Relaxed structures: Cd2HgS3

One point defect at a time was put into Cd2HgS3: S vacancy (site 4 of 6); Cd vacancy (site 2 of 4); Hg vacancy (site 2 of 2). The perfect cell has 36 atoms. Its lattice was held, and the atoms relaxed.

Cd2HgS3 (Cm), relaxed in PBEsol:
{"group": "Cm", "cell": {"a": 15.245, "b": 4.139, "c": 9.829, "beta": 105.34}, "sites": [["Cd", "2a", 0.0562, 0, 0.6108], ["Cd", "2a", 0.1113, 0, 0.2223], ["Cd", "2a", 0.2225, 0.5, 0.9454], ["Cd", "2a", 0.2769, 0.5, 0.5553], ["Hg", "2a", 0.389, 0, 0.278], ["Hg", "2a", 0.4451, 0, 0.8876], ["S", "2a", 0.0155, 0.5, 0.1528], ["S", "2a", 0.0712, 0.5, 0.7619], ["S", "2a", 0.181, 0, 0.4853], ["S", "2a", 0.2357, 0, 0.0957], ["S", "2a", 0.3466, 0.5, 0.8184], ["S", "2a", 0.4031, 0.5, 0.4325]]}

A neutral S vacancy (site 4 of 6) in Cd2HgS3 (Cm), 36-atom cell, relaxed in PBEsol:
35
Lattice="2.5853 0 -9.4831 -7.6223 -6.2086 0.012 -7.6223 6.2086 0.012" pbc="T T T"
Cd -0.986 -2.135 -9.019
Cd -0.986 2.135 -9.019
Cd -8.554 0 -8.811
Hg -4.41 -4.213 -8.521
Hg -4.41 4.213 -8.521
Hg -4.481 0 -8.402
S -3.179 -2.093 -7.743
S -3.179 2.093 -7.743
S -10.804 0 -7.509
S -6.718 -4.092 -7.266
S -6.718 4.092 -7.266
S -6.691 0 -7.098
Cd 0.277 0 -6.185
Cd -6.905 -2.089 -5.685
Cd -6.905 2.089 -5.685
Cd -2.901 -2.111 -5.228
Cd -2.901 2.111 -5.228
Cd -10.582 0 -4.927
S -1.61 0 -4.584
S -9.172 -2.066 -4.513
S -9.172 2.066 -4.513
S -5.069 -2.281 -3.956
S -5.069 2.281 -3.956
Hg -12.623 -1.415 -2.933
Hg -12.623 1.415 -2.933
Hg -5.192 0 -2.651
Cd -1.094 0 -2.06
Cd -8.686 -2.132 -2.011
Cd -8.686 2.132 -2.011
S -7.291 -4.2 -1.538
S -7.291 4.2 -1.538
S -7.437 0 -1.434
S -10.962 -1.99 -0.897
S -3.331 0 -0.897
S -10.962 1.99 -0.897

A neutral Cd vacancy (site 2 of 4) in Cd2HgS3 (Cm), 36-atom cell, spin-polarized, relaxed in PBEsol:
35
Lattice="2.5853 0 -9.4831 -7.6223 -6.2086 0.012 -7.6223 6.2086 0.012" pbc="T T T"
Cd -0.96 -2.07 -8.964
Cd -8.564 -0.062 -8.977
Cd -0.942 2.131 -8.989
Hg -4.507 -4.143 -8.53
Hg -4.507 0.004 -8.53
Hg -4.462 4.139 -8.422
S -3.19 -2.07 -7.759
S -10.791 0.014 -7.735
S -3.169 2.055 -7.747
S -6.719 -4.134 -7.214
S -6.719 -0.005 -7.214
S -6.726 4.139 -7.223
Cd 0.734 0.002 -5.787
Cd -6.888 2.067 -5.775
Cd -6.955 -2.07 -5.744
Cd -2.793 -2.07 -5.26
Cd -10.371 -0.062 -5.211
Cd -2.748 2.131 -5.223
S -1.505 0.002 -4.6
S -9.127 2.067 -4.588
S -9.103 -2.07 -4.488
S -5.022 -2.07 -4.076
S -12.647 -0.007 -4.055
S -5.024 2.077 -4.067
Hg -5.315 -4.143 -2.585
Hg -5.315 0.004 -2.585
Hg -5.102 4.139 -2.512
Cd -1.105 0.049 -2.092
Cd -8.728 2.021 -2.08
S -7.54 -4.038 -1.481
S -7.54 -0.101 -1.481
S -7.451 4.139 -1.449
S -10.822 -2.07 -0.931
S -3.361 0.008 -0.911
S -10.983 2.061 -0.899

A neutral Cd vacancy (site 2 of 4) in Cd2HgS3 (Cm), 36-atom cell, spin-polarized, relaxed in r2SCAN:
35
Lattice="2.603 0 -9.5714 -7.6911 -6.2649 0.0077 -7.6911 6.2649 0.0077" pbc="T T T"
Cd -8.644 -0.054 -9.064
Cd -0.953 2.142 -9.071
Cd -0.972 -2.088 -9.05
Hg -4.555 -4.176 -8.614
Hg -4.555 -0.001 -8.614
Hg -4.503 4.177 -8.508
S -3.22 -2.088 -7.831
S -10.895 0.016 -7.813
S -3.204 2.072 -7.821
S -6.785 -4.174 -7.283
S -6.785 -0.003 -7.283
S -6.792 4.177 -7.297
Cd -7.009 -2.088 -5.804
Cd 0.742 -0.001 -5.843
Cd -6.949 2.089 -5.835
Cd -2.816 -2.088 -5.312
Cd -10.474 -0.054 -5.264
Cd -2.783 2.142 -5.271
S -9.194 -2.088 -4.574
S -1.519 0.002 -4.647
S -9.21 2.087 -4.639
S -5.064 -2.088 -4.12
S -12.767 -0.008 -4.099
S -5.076 2.096 -4.107
Hg -5.365 -4.177 -2.613
Hg -5.365 0.001 -2.613
Hg -5.143 4.177 -2.528
Cd -1.122 0.046 -2.12
Cd -8.813 2.043 -2.112
S -7.599 -4.094 -1.493
S -7.599 -0.083 -1.493
S -7.524 4.177 -1.468
S -10.939 -2.088 -0.928
S -3.391 0.006 -0.921
S -11.082 2.082 -0.913

A neutral Hg vacancy (site 2 of 2) in Cd2HgS3 (Cm), 36-atom cell, relaxed in PBEsol:
35
Lattice="2.5853 0 -9.4831 -7.6223 -6.2086 0.012 -7.6223 6.2086 0.012" pbc="T T T"
Cd -0.893 -2.07 -8.896
Cd -8.628 -0.006 -8.921
Cd -1.006 2.076 -8.933
Hg -4.41 -4.254 -8.361
Hg -4.41 0.115 -8.361
S -3.19 -2.07 -7.776
S -10.846 -0.132 -7.771
S -3.223 2.201 -7.783
S -6.615 4.139 -7.288
S -6.724 -4.146 -7.23
S -6.724 0.007 -7.23
Cd 0.721 -0.075 -5.851
Cd -6.891 -2.07 -5.796
Cd -6.901 2.145 -5.839
Cd -2.764 -2.07 -5.273
Cd -10.422 -0.01 -5.31
Cd -2.8 2.079 -5.322
S -9.117 -2.07 -4.588
S -1.498 0.013 -4.599
S -9.121 2.056 -4.587
S -5.019 -2.07 -4.09
S -12.656 -0.018 -4.081
S -5.034 2.088 -4.093
Hg -5.221 -4.157 -2.628
Hg -5.221 0.018 -2.628
Hg -5.356 4.139 -2.566
Cd -8.75 -2.07 -2.085
Cd -1.092 -0.057 -2.086
Cd -8.714 2.126 -2.074
S -7.463 -4.144 -1.418
S -7.463 0.005 -1.418
S -7.467 4.139 -1.288
S -10.982 -2.07 -0.915
S -3.351 0 -0.9
S -10.973 2.069 -0.888

A neutral Hg vacancy (site 2 of 2) in Cd2HgS3 (Cm), 36-atom cell, relaxed in r2SCAN:
35
Lattice="2.603 0 -9.5714 -7.6911 -6.2649 0.0077 -7.6911 6.2649 0.0077" pbc="T T T"
Cd -0.917 -2.088 -8.995
Cd -8.703 -0.01 -9.02
Cd -1.012 2.098 -9.028
Hg -4.456 -4.302 -8.445
Hg -4.456 0.125 -8.445
S -3.229 -2.088 -7.85
S -10.929 -0.113 -7.839
S -3.238 2.202 -7.846
S -6.793 -4.179 -7.305
S -6.793 0.003 -7.305
S -6.724 4.177 -7.344
Cd -6.948 -2.088 -5.854
Cd 0.729 -0.065 -5.904
Cd -6.962 2.153 -5.897
Cd -10.516 -0.014 -5.354
Cd -2.824 2.103 -5.361
Cd -2.785 -2.088 -5.326
S -9.195 -2.088 -4.635
S -1.514 0.014 -4.642
S -9.205 2.074 -4.635
S -5.062 -2.088 -4.133
S -12.773 -0.019 -4.126
S -5.082 2.107 -4.134
Hg -5.271 -4.194 -2.658
Hg -5.271 0.018 -2.658
Hg -5.41 4.177 -2.586
Cd -8.824 -2.088 -2.113
Cd -1.106 -0.048 -2.107
Cd -8.797 2.137 -2.1
S -7.532 -4.18 -1.434
S -7.532 0.003 -1.434
S -7.546 4.177 -1.328
S -11.078 -2.088 -0.937
S -3.385 0.003 -0.913
S -11.076 2.086 -0.906
